Relaxed structures: GeSSe

Sheets with different numbers of (001) layers were taken from layered GeSSe, stacked as in the bulk. Indices refer to the conventional cell of the ordered crystal (Pmm2). On the tetragonal axes of the simpler crystal in which S and Se aren't told apart, (001) is of the type {001}. Each sheet stands free in vacuum, and its atoms and in-plane lattice relaxed.

GeSSe (Pmm2), relaxed in rVV10 (our DFT code) (doubtful: it relaxed to a cell whose proportions differ from the given one's by over 8%):
{"group": "Pmm2", "cell": {"a": 3.573, "b": 3.706, "c": 5.647}, "sites": [["Ge", "1b", 0, 0.5, 0.0006], ["S", "1d", 0.5, 0.5, 0.2561], ["Se", "1a", 0, 0, 0.7248]]}

GeSSe (Pmm2), relaxed in r2SCAN+D3(BJ) (our DFT code):
{"group": "Pmm2", "cell": {"a": 3.514, "b": 3.621, "c": 5.735}, "sites": [["Ge", "1b", 0, 0.5, 0.0001], ["S", "1d", 0.5, 0.5, 0.2453], ["Se", "1a", 0, 0, 0.7361]]}

GeSSe (Pmm2), relaxed in LDA (GPAW) (doubtful: it relaxed to a cell whose proportions differ from the given one's by over 8%):
{"group": "Pmm2", "cell": {"a": 3.468, "b": 3.592, "c": 5.405}, "sites": [["Ge", "1b", 0, 0.5, 0.0004], ["S", "1d", 0.5, 0.5, 0.2651], ["Se", "1a", 0, 0, 0.716]]}

GeSSe (Pmm2), relaxed in optB88-vdW (SIESTA) (doubtful: it relaxed to a cell whose proportions differ from the given one's by over 8%):
{"group": "Pmm2", "cell": {"a": 3.592, "b": 3.718, "c": 5.69}, "sites": [["Ge", "1b", 0, 0.5, 0.0003], ["S", "1d", 0.5, 0.5, 0.2574], ["Se", "1a", 0, 0, 0.7238]]}

A sheet of GeSSe (Pmm2), 1 layer, relaxed in HSE06+D3 (VASP):
3
Lattice="3.6231 0 0 0 3.5125 0 0 0 16.0013" pbc="T T F"
S 0.001 1.745 6.547
Ge 0.001 3.501 7.941
Se 1.812 3.501 9.456

A sheet of GeSSe (Pmm2), 1 layer, relaxed in rVV10 (our DFT code):
3
Lattice="3.6865 0 0 0 3.5684 0 0 0 16.0013" pbc="T T F"
S 0.001 1.773 6.508
Ge 0.001 3.557 7.94
Se 1.844 3.557 9.496

A sheet of GeSSe (Pmm2), 1 layer, relaxed in r2SCAN+D3(BJ) (our DFT code):
3
Lattice="3.6199 0 0 0 3.5145 0 0 0 16.0013" pbc="T T F"
S 0.001 1.746 6.541
Ge 0.001 3.503 7.942
Se 1.811 3.503 9.46

A sheet of GeSSe (Pmm2), 1 layer, relaxed in LDA (GPAW):
3
Lattice="3.5746 0 0 0 3.4731 0 0 0 16.0013" pbc="T T F"
S 0.001 1.725 6.532
Ge 0.001 3.462 7.943
Se 1.788 3.462 9.469

A sheet of GeSSe (Pmm2), 1 layer, relaxed in optB88-vdW (SIESTA):
3
Lattice="3.6886 0 0 0 3.5815 0 0 0 16.0013" pbc="T T F"
S 0.001 1.779 6.487
Ge 0.001 3.57 7.942
Se 1.845 3.57 9.514

A sheet of GeSSe (Pmm2), 2 layers, relaxed in HSE06+D3 (VASP):
6
Lattice="3.6225 0 0 0 3.5116 0 0 0 21.6491" pbc="T T F"
S 0.001 1.744 6.347
Ge 0.001 3.5 7.742
Se 1.812 3.5 9.255
S 0.001 1.744 12.395
Ge 0.001 3.5 13.789
Se 1.812 3.5 15.303

A sheet of GeSSe (Pmm2), 2 layers, relaxed in rVV10 (our DFT code):
6
Lattice="3.6959 0 0 0 3.572 0 0 0 21.6491" pbc="T T F"
S 0.001 1.774 6.484
Ge 0.001 3.56 7.916
Se 1.849 3.56 9.478
S 0.001 1.774 12.174
Ge 0.001 3.56 13.611
Se 1.849 3.56 15.167

A sheet of GeSSe (Pmm2), 2 layers, relaxed in r2SCAN+D3(BJ) (our DFT code):
6
Lattice="3.6205 0 0 0 3.5144 0 0 0 21.6491" pbc="T T F"
S 0.001 1.746 6.485
Ge 0.001 3.503 7.886
Se 1.811 3.503 9.405
S 0.001 1.746 12.244
Ge 0.001 3.503 13.647
Se 1.811 3.503 15.164

A sheet of GeSSe (Pmm2), 2 layers, relaxed in LDA (GPAW):
6
Lattice="3.581 0 0 0 3.4736 0 0 0 21.6491" pbc="T T F"
S 0.001 1.726 6.626
Ge 0.001 3.462 8.039
Se 1.791 3.462 9.575
S 0.001 1.726 12.073
Ge 0.001 3.462 13.495
Se 1.791 3.462 15.023

A sheet of GeSSe (Pmm2), 2 layers, relaxed in optB88-vdW (SIESTA):
6
Lattice="3.7017 0 0 0 3.5887 0 0 0 21.6491" pbc="T T F"
S 0.001 1.783 6.453
Ge 0.001 3.577 7.907
Se 1.851 3.577 9.483
S 0.001 1.783 12.166
Ge 0.001 3.577 13.625
Se 1.851 3.577 15.196

A sheet of GeSSe (Pmm2), 3 layers, relaxed in HSE06+D3 (VASP):
9
Lattice="3.6224 0 0 0 3.5111 0 0 0 27.297" pbc="T T F"
S 0.001 1.744 6.171
Ge 0.001 3.5 7.566
Se 1.812 3.5 9.079
S 0.001 1.744 12.197
Ge 0.001 3.5 13.59
Se 1.812 3.5 15.103
S 0.001 1.744 18.217
Ge 0.001 3.5 19.611
Se 1.812 3.5 21.126

A sheet of GeSSe (Pmm2), 3 layers, relaxed in rVV10 (our DFT code):
9
Lattice="3.6985 0 0 0 3.5733 0 0 0 27.297" pbc="T T F"
S 0.001 1.775 6.476
Ge 0.001 3.562 7.907
Se 1.85 3.562 9.47
S 0.001 1.775 12.154
Ge 0.001 3.562 13.594
Se 1.85 3.562 15.153
S 0.001 1.775 17.826
Ge 0.001 3.562 19.264
Se 1.85 3.562 20.819

A sheet of GeSSe (Pmm2), 3 layers, relaxed in r2SCAN+D3(BJ) (our DFT code):
9
Lattice="3.621 0 0 0 3.5145 0 0 0 27.297" pbc="T T F"
S 0.001 1.746 6.441
Ge 0.001 3.503 7.842
Se 1.811 3.503 9.362
S 0.001 1.746 12.189
Ge 0.001 3.503 13.592
Se 1.811 3.503 15.109
S 0.001 1.746 17.934
Ge 0.001 3.503 19.337
Se 1.811 3.503 20.854

A sheet of GeSSe (Pmm2), 3 layers, relaxed in LDA (GPAW):
9
Lattice="3.5833 0 0 0 3.4688 0 0 0 27.297" pbc="T T F"
S 0.001 1.723 6.737
Ge 0.001 3.458 8.152
Se 1.792 3.458 9.69
S 0.001 1.723 12.17
Ge 0.001 3.458 13.599
Se 1.792 3.458 15.14
S 0.001 1.723 17.598
Ge 0.001 3.458 19.023
Se 1.792 3.458 20.553

A sheet of GeSSe (Pmm2), 3 layers, relaxed in optB88-vdW (SIESTA):
9
Lattice="3.7075 0 0 0 3.5899 0 0 0 27.297" pbc="T T F"
S 0.001 1.783 6.424
Ge 0.001 3.578 7.877
Se 1.854 3.578 9.453
S 0.001 1.783 12.132
Ge 0.001 3.578 13.592
Se 1.854 3.578 15.167
S 0.001 1.783 17.843
Ge 0.001 3.578 19.302
Se 1.854 3.578 20.872
